Relaxed structures: HfMo2

The amount of Sc in HfMo2 was varied, by putting it in place of one Hf atom in cells of 24 and 12 atoms. In each cell the atoms and the lattice relaxed.

HfMo2 (Fd-3m), relaxed in LDA (GPAW):
{"group": "Fd-3m", "origin": 2, "cell": {"a": 7.432}, "sites": [["Hf", "8b", 0.125, 0.125, 0.625], ["Mo", "16c", 0, 0, 0]]}

Sc substituting for Hf in HfMo2 (Fd-3m), 12.5% Sc, relaxed in r2SCAN (VASP):
{"group": "P-43m", "cell": {"a": 7.549}, "sites": [["Hf", "3c", 0, 0.5, 0.5], ["Hf", "4e", 0.25, 0.25, 0.75], ["Mo", "4e", 0.3752, 0.3752, 0.3752], ["Mo", "12i", 0.1254, 0.1254, 0.3755], ["Sc", "1a", 0, 0, 0]]}

Sc substituting for Hf in HfMo2 (Fd-3m), 12.5% Sc, relaxed in PBEsol (Quantum ESPRESSO):
{"group": "P-43m", "cell": {"a": 7.497}, "sites": [["Hf", "3c", 0, 0.5, 0.5], ["Hf", "4e", 0.2498, 0.2498, 0.7502], ["Mo", "4e", 0.3752, 0.3752, 0.3752], ["Mo", "12i", 0.1253, 0.1253, 0.3753], ["Sc", "1a", 0, 0, 0]]}

Sc substituting for Hf in HfMo2 (Fd-3m), 25% Sc, relaxed in r2SCAN (VASP):
{"group": "P-4m2", "cell": {"a": 5.343, "c": 7.546}, "sites": [["Hf", "1c", 0.5, 0.5, 0.5], ["Hf", "2g", 0, 0.5, 0.2504], ["Mo", "4j", 0, 0.2504, 0.6243], ["Mo", "4k", 0.2501, 0.5, 0.8742], ["Sc", "1a", 0, 0, 0]]}

Sc substituting for Hf in HfMo2 (Fd-3m), 25% Sc, relaxed in PBEsol (Quantum ESPRESSO):
{"group": "P-4m2", "cell": {"a": 5.305, "c": 7.491}, "sites": [["Hf", "1c", 0.5, 0.5, 0.5], ["Hf", "2g", 0, 0.5, 0.2499], ["Mo", "4j", 0, 0.2502, 0.6245], ["Mo", "4k", 0.25, 0.5, 0.8745], ["Sc", "1a", 0, 0, 0]]}

Sc substituting for Hf in HfMo2 (Fd-3m), 25% Sc, relaxed in LDA (GPAW):
{"group": "P-4m2", "cell": {"a": 5.257, "c": 7.424}, "sites": [["Hf", "1c", 0.5, 0.5, 0.5], ["Hf", "2g", 0, 0.5, 0.2498], ["Mo", "4j", 0, 0.2501, 0.6245], ["Mo", "4k", 0.2499, 0.5, 0.8745], ["Sc", "1a", 0, 0, 0]]}
